Crystal record: YIn2AlN4 (C2/m)

This crystal was built from YSc2AlN4 (C2/m; itself made from ScN by substitution) by replacing Sc by In.

How was it computed?
We optimised the atoms and lattice with plane-wave r2SCAN in VASP, keeping the symmetry. For comparison we relaxed it with PBEsol (VASP) and the machine-learned potential PET-OMat-S.

Computing times, on virtual CPUs of a shared Intel Xeon server
Method | k-points | One run
r2SCAN (VASP) | 9×9×5 | not given
r2SCAN (GPAW) | 9×9×5 | 8.6 min on 8 CPUs
PBEsol (VASP) | 9×9×5 | not given
SCAN (VASP) | 9×9×5 | not given
PET-OMat-S | n/a | under 1 s on 1 CPU
One run is the wall time to compute the 8-atom cell from scratch, at fixed geometry with those k-points, plus any analysis of its bands, orbitals and charges, which differs between methods.

A machine-learned potential finds that this structure, once disturbed, distorts and gains at least 28 meV per atom.

Where are the atoms?
The crystal is monoclinic (C2/m). Its primitive cell in POSCAR format:
YIn2AlN4
1.0
5.3489 -1.629 -0.0111
5.3489 1.629 -0.0111
-0.9843 0 5.5841
N Al In Y
4 1 2 1
Direct
0.1135 0.1135 0.8927
0.3765 0.3765 0.6479
0.6235 0.6235 0.3521
0.8865 0.8865 0.1073
0.5 0.5 0
0.7526 0.7526 0.7577
0.2474 0.2474 0.2423
0 0 0.5

Y has 6 N at 2.34 Å; Al has 6 N at 2.18 to 2.19 Å; In has 6 N at 2.23 to 2.47 Å.

What does the calculation predict?
Property | r2SCAN | PBEsol | PET-OMat-S
Band gap (eV) | 1.47 | 1.00 | n/a
Formation energy (eV/atom) | −0.702 | −0.620 | −0.501
Volume per atom (Å³) | 12.16 | 12.03 | 12.39
Bulk modulus (GPa) | n/a | n/a | 160
Harmonic-mean electron mass (m_e) | 0.163 | 0.144 | n/a
Harmonic-mean hole mass (m_e) | 0.48 | 0.45 | n/a

In r2SCAN the gap is indirect; the valence edge is mainly N p; the conduction edge is mainly N s and In s.

What is known of its stability?
At 0 K, PET-OMat-S finds it unstable, with imaginary vibration at the zone centre (down to 61i cm⁻¹).